Sc5Sb4O (Immm)

Sc5Sb4O was built from Sc5As4S (Immm) by replacing As by Sb, then replacing S by O.

Method
r2SCAN: meta-GGA DFT (VASP), gave the structure
PBEsol: plane-wave DFT (VASP), relaxed for itself
MACE-MPA-0: machine-learned potential, relaxed for itself

Computing times, on virtual CPUs of a shared Intel Xeon server
Method | k-points | One run
r2SCAN (VASP) | 8×8×8 | 4.3 min on 12 CPUs
PBEsol (VASP) | 8×8×8 | 2.7 min on 8 CPUs
mBEEF (VASP) | 8×8×8 | 8.2 min on 6 CPUs
MACE-MPA-0 | n/a | under 1 s on 1 CPU
One run is the wall time to compute the 10-atom cell from scratch, at fixed geometry with those k-points, plus any analysis of its bands, orbitals and charges, which differs between methods.

A machine-learned potential finds that this structure, once disturbed, distorts and gains at least 121 meV per atom. The density of states is a broadened average over interpolated bands, and can be 20% or more from the value at the Fermi level itself.

Properties
Formation energy (eV/atom): r2SCAN gives −1.276, PBEsol gives −1.164, MACE-MPA-0 gives −1.124
Volume per atom (Å³): r2SCAN gives 22.53, PBEsol gives 21.49, MACE-MPA-0 gives 22.48
Density of states at E_F (states/eV per atom): r2SCAN gives 0.33, PBEsol gives 0.50

It has no band gap in r2SCAN, and the states at the Fermi level are mainly Sc d.

Stability
At 0 K, MACE-MPA-0 finds it unstable, with imaginary vibration at the zone centre (down to 211i cm⁻¹).

Structure
The crystal is orthorhombic (Immm). Its primitive cell in extended XYZ format, in Å:
10
Lattice="0 0 -3.8146 5.7929 0 0 -2.8964 -10.1951 1.9073" pbc="T T T"
O 2.896 0 0
Sc 0 0 0
Sc 2.896 -5.979 -1.907
Sc 0 -4.216 0
Sc 2.896 -1.524 -1.907
Sc 0 -8.672 0
Sb 2.896 -8.133 0
Sb 0 -2.062 -1.907
Sb 2.896 -3.804 0
Sb 0 -6.392 -1.907